Relaxed structures: InGa2Al5N8

One point defect at a time was put into InGa2Al5N8: Al vacancy (site 4 of 4); Ga-on-Al antisite (site 4 of 4). The perfect cell has 32 atoms. Its lattice was held, and the atoms relaxed.

InGa2Al5N8 (Pmm2), relaxed in r2SCAN:
{"group": "Pmm2", "cell": {"a": 2.946, "b": 8.363, "c": 5.925}, "sites": [["Al", "1a", 0, 0, 0.5021], ["Al", "1a", 0, 0, 0.9973], ["Al", "1b", 0, 0.5, 0.5041], ["Al", "2h", 0.5, 0.2404, 0.7445], ["Ga", "2h", 0.5, 0.2427, 0.256], ["In", "1b", 0, 0.5, 0.9994], ["N", "1c", 0.5, 0, 0.2522], ["N", "1c", 0.5, 0, 0.7455], ["N", "1d", 0.5, 0.5, 0.2766], ["N", "1d", 0.5, 0.5, 0.7258], ["N", "2g", 0, 0.2347, 0.9902], ["N", "2g", 0, 0.2439, 0.5077]]}

InGa2Al5N8 (Pmm2), relaxed in PBEsol:
{"group": "Pmm2", "cell": {"a": 2.95, "b": 8.367, "c": 5.93}, "sites": [["Al", "1a", 0, 0, 0.5021], ["Al", "1a", 0, 0, 0.9973], ["Al", "1b", 0, 0.5, 0.5039], ["Al", "2h", 0.5, 0.2412, 0.7447], ["Ga", "2h", 0.5, 0.2431, 0.2558], ["In", "1b", 0, 0.5, 0.9997], ["N", "1c", 0.5, 0, 0.2521], ["N", "1c", 0.5, 0, 0.7456], ["N", "1d", 0.5, 0.5, 0.2767], ["N", "1d", 0.5, 0.5, 0.7259], ["N", "2g", 0, 0.235, 0.9902], ["N", "2g", 0, 0.2444, 0.5076]]}

InGa2Al5N8 (Pmm2), relaxed in r2SCAN+rVV10:
{"group": "Pmm2", "cell": {"a": 2.942, "b": 8.349, "c": 5.916}, "sites": [["Al", "1c", 0.5, 0, 0.502], ["Al", "1c", 0.5, 0, 0.9973], ["Al", "1d", 0.5, 0.5, 0.504], ["Al", "2g", 0, 0.2407, 0.7445], ["Ga", "2g", 0, 0.243, 0.2559], ["In", "1d", 0.5, 0.5, 0.9995], ["N", "1a", 0, 0, 0.2522], ["N", "1a", 0, 0, 0.7455], ["N", "1b", 0, 0.5, 0.2765], ["N", "1b", 0, 0.5, 0.7259], ["N", "2h", 0.5, 0.2348, 0.9904], ["N", "2h", 0.5, 0.2441, 0.5077]]}

A neutral Al vacancy (site 4 of 4) in InGa2Al5N8 (Pmm2), 32-atom cell, relaxed in r2SCAN:
{"group": "Amm2", "cell": {"a": 8.363, "b": 5.893, "c": 11.85}, "sites": [["Al", "2a", 0, 0, 0.0097], ["Al", "2a", 0, 0, 0.4931], ["Al", "2a", 0, 0, 0.7498], ["Al", "2b", 0.5, 0, 0.2476], ["Al", "2b", 0.5, 0, 0.7481], ["Al", "8f", 0.2332, 0.2435, 0.1303], ["Ga", "8f", 0.2341, 0.2412, 0.3668], ["In", "2b", 0.5, 0, 0.4991], ["In", "2b", 0.5, 0, 0.9998], ["N", "4c", 0.2358, 0, 0.5024], ["N", "4c", 0.2364, 0, 0.0093], ["N", "4c", 0.2427, 0, 0.746], ["N", "4c", 0.2626, 0, 0.246], ["N", "4d", 0, 0.2332, 0.884], ["N", "4d", 0, 0.2348, 0.6221], ["N", "4e", 0.5, 0.2465, 0.6366], ["N", "4e", 0.5, 0.2472, 0.8615]]}

A neutral Al vacancy (site 4 of 4) in InGa2Al5N8 (Pmm2), 32-atom cell, relaxed in PBEsol:
{"group": "Amm2", "cell": {"a": 8.367, "b": 5.9, "c": 11.86}, "sites": [["Al", "2a", 0, 0, 0.0102], ["Al", "2a", 0, 0, 0.4935], ["Al", "2a", 0, 0, 0.7499], ["Al", "2b", 0.5, 0, 0.2476], ["Al", "2b", 0.5, 0, 0.7481], ["Al", "8f", 0.2341, 0.2439, 0.13], ["Ga", "8f", 0.2345, 0.2415, 0.3669], ["In", "2b", 0.5, 0, 0.4989], ["In", "2b", 0.5, 0, 0.9995], ["N", "4c", 0.2363, 0, 0.5029], ["N", "4c", 0.2369, 0, 0.0087], ["N", "4c", 0.2437, 0, 0.746], ["N", "4c", 0.2627, 0, 0.246], ["N", "4d", 0, 0.2329, 0.8841], ["N", "4d", 0, 0.2349, 0.6223], ["N", "4e", 0.5, 0.2465, 0.6364], ["N", "4e", 0.5, 0.2474, 0.8615]]}

A neutral Al vacancy (site 4 of 4) in InGa2Al5N8 (Pmm2), 32-atom cell, relaxed in r2SCAN+rVV10:
{"group": "Amm2", "cell": {"a": 8.349, "b": 5.884, "c": 11.832}, "sites": [["Al", "2a", 0, 0, 0.0098], ["Al", "2a", 0, 0, 0.4929], ["Al", "2a", 0, 0, 0.7499], ["Al", "2b", 0.5, 0, 0.2476], ["Al", "2b", 0.5, 0, 0.7481], ["Al", "8f", 0.2335, 0.2436, 0.1303], ["Ga", "8f", 0.2344, 0.2414, 0.3669], ["In", "2b", 0.5, 0, 0.4991], ["In", "2b", 0.5, 0, 0.9997], ["N", "4c", 0.2359, 0, 0.5026], ["N", "4c", 0.2366, 0, 0.0089], ["N", "4c", 0.2431, 0, 0.746], ["N", "4c", 0.2624, 0, 0.246], ["N", "4d", 0, 0.2334, 0.8838], ["N", "4d", 0, 0.2351, 0.6222], ["N", "4e", 0.5, 0.2466, 0.6365], ["N", "4e", 0.5, 0.2474, 0.8615]]}

A neutral Ga-on-Al antisite (site 4 of 4) in InGa2Al5N8 (Pmm2), 32-atom cell, relaxed in r2SCAN:
32
Lattice="-5.8928 0 0 2.9464 0 5.9249 0 8.3635 0" pbc="T T T"
Al -2.946 0 0.012
Al 0 0 0.021
N -2.946 1.967 0.049
In 0 4.182 0.007
N -2.946 6.397 0.049
N 0 1.966 0.067
N 0 6.397 0.067
N -4.396 0 1.486
N -1.497 0 1.486
Al -4.416 2.019 1.509
Al -1.477 2.019 1.509
Al -4.416 6.344 1.509
Al -1.477 6.344 1.509
N -4.414 4.182 1.622
N -1.478 4.182 1.622
Al -2.946 0 2.948
N -2.946 2.038 2.916
N 0 2.082 2.917
Al -2.946 4.182 2.938
Al 0 4.182 2.939
N -2.946 6.325 2.916
N 0 6.281 2.917
Ga 0 0 2.952
N -1.479 4.182 4.288
N 1.479 4.182 4.288
Ga -1.477 2.036 4.412
Ga 1.477 2.036 4.412
Ga -1.477 6.327 4.412
Ga 1.477 6.327 4.412
N -1.498 0 4.455
N 1.498 0 4.455
In 0 4.182 5.923

A neutral Ga-on-Al antisite (site 4 of 4) in InGa2Al5N8 (Pmm2), 32-atom cell, relaxed in PBEsol:
32
Lattice="-5.9001 0 0 2.9501 0 5.9299 0 8.3672 0" pbc="T T T"
Al -2.95 0 0.008
Al 0 0 0.024
N -2.95 1.97 0.049
In 0 4.184 0.006
N -2.95 6.398 0.049
N 0 1.969 0.066
N 0 6.398 0.066
N -4.401 0 1.486
N -1.499 0 1.486
Al -4.421 2.026 1.51
Al -1.479 2.026 1.51
Al -4.421 6.342 1.51
Al -1.479 6.342 1.51
N -4.42 4.184 1.623
N -1.48 4.184 1.623
N -2.95 2.044 2.919
N 0 2.087 2.92
Al -2.95 4.184 2.942
Al 0 4.184 2.942
N -2.95 6.324 2.919
N 0 6.28 2.92
Al -2.95 0 2.952
Ga 0 0 2.954
N -1.48 4.184 4.291
N 1.48 4.184 4.291
Ga -1.479 2.04 4.416
Ga 1.479 2.04 4.416
Ga -1.479 6.328 4.416
Ga 1.479 6.328 4.416
N -1.5 0 4.459
N 1.5 0 4.459
In 0 4.184 5.927

A neutral Ga-on-Al antisite (site 4 of 4) in InGa2Al5N8 (Pmm2), 32-atom cell, relaxed in r2SCAN+rVV10:
32
Lattice="-5.8842 0 0 2.9421 0 5.9162 0 8.3492 0" pbc="T T T"
Al -2.942 0 0.011
Al 0 0 0.022
N -2.942 1.964 0.048
In 0 4.175 0.007
N -2.942 6.385 0.048
N 0 1.964 0.065
N 0 6.385 0.065
N -4.39 0 1.483
N -1.495 0 1.483
Al -4.409 2.018 1.507
Al -1.475 2.018 1.507
Al -4.409 6.332 1.507
Al -1.475 6.332 1.507
N -4.408 4.175 1.619
N -1.476 4.175 1.619
Al -2.942 0 2.944
Ga 0 0 2.948
N -2.942 2.037 2.912
N 0 2.08 2.913
Al -2.942 4.175 2.934
Al 0 4.175 2.935
N -2.942 6.313 2.912
N 0 6.269 2.913
N -1.476 4.175 4.282
N 1.476 4.175 4.282
N -1.495 0 4.448
N 1.495 0 4.448
Ga -1.475 2.034 4.406
Ga 1.475 2.034 4.406
Ga -1.475 6.315 4.406
Ga 1.475 6.315 4.406
In 0 4.175 5.914
